Magnetic moments of CuCoMnF6 (P-31c)

The starting structure is that of LiCdCoF6 (P-31c), with Cd replaced by Mn, and Li replaced by Cu.

VASP relaxed the atoms and the lattice in PBE+U, with PBE PAW potentials (F, Mn_pv, Co, Cu), a 520 eV cutoff, Gaussian smearing of 0.05 eV, U = 3.9 eV on Mn d, U = 3.32 eV on Co d and 5×5×3 k-points along the computed cell's own vectors. r2SCAN was run once at that geometry, with no U, from the same starting spins. The spins are collinear and spin–orbit coupling is left out, so no moment has an orbital part. An atom's moment is the part within a sphere round it, so the atoms' moments needn't add up to the cell's. In a test, such moments on V to Ni lay typically 0.2 to 0.4 μB from measured ordered moments. In a test, a search of spin orders like the one below ended with antiparallel spins for three in four known antiferromagnets, and with parallel ones for seven in eight ferromagnets.

Computing times, on virtual CPUs of a shared Intel Xeon server
Method | k-points | Work | Runs | Total CPU time
PBE+U (VASP) | 5×5×3 | 1 cell of 18 atoms, relaxed | 16 | 20 h
r2SCAN (VASP) | 5×5×3 | 1 cell of 18 atoms, fixed geometry | 1 | 3.7 h
A total includes any relaxation, mostly from another method's geometry, and further runs for band edges, spin states, other properties or references, whose cells and meshes can differ.

A machine-learned potential finds that the relaxed structure, once disturbed, distorts and gains about 11 meV per atom or more. In a metal, r2SCAN tends to overstate moments. The PBE+U formation energy is against the pure elements, each relaxed by the same method but with no U on Mn or Co. It includes the fitted corrections of Wang et al. (2021) that the Materials Project uses: −0.462 eV for each F, −1.668 eV for each Mn and −1.638 eV for each Co. In a test on known compounds, such values lay typically 0.05 eV per atom from measured enthalpies, and over 0.18 in one case of ten. It doesn't show whether the crystal is stable against other compounds.

The crystal is trigonal, P-31c (No. 163), with a = 5.251 Å, c = 9.291 Å. These and the sites are of the conventional cell, and the computed one has 18 atoms.

Element | Site | Position | Spin moment in PBE+U (μB) | Spin moment in r2SCAN (μB)
F | 12i | 0.3350, 0.0007, 0.1316 | −0.05 | −0.05
Mn | 2b | 0, 0, 0 | 4.61 | 4.52
Co | 2d | 2/3, 1/3, 1/4 | −2.79 | −2.80
Cu | 2c | 1/3, 2/3, 1/4 | −0.66 | −0.60

Net spin moment of the 18-atom cell: PBE+U gives 2.00 μB, r2SCAN gives 2.00 μB
Formation energy: PBE+U gives −2.360 eV/atom
Volume: PBE+U gives 12.33 Å³ per atom

In PBE+U the state given has antiparallel spins that don't cancel, and no gap or one of under 0.1 eV. Its spins started with sizes of 5 μB on Mn, 4 μB on Co and 1 μB on Cu. The crystal was first relaxed from a start with parallel spins, and two other patterns of signs were then tried at that geometry. The lower lay 15 meV per atom of Co, Cu or Mn below the first state, so it was relaxed in its turn and is the one given. The first had antiparallel spins that don't cancel, with a net moment of 14.00 μB for this cell. An order that wasn't tried may lie lower. The relaxation kept the symmetry of the atoms and their starting spins. Any distortions of under 0.02 Å were then averaged out.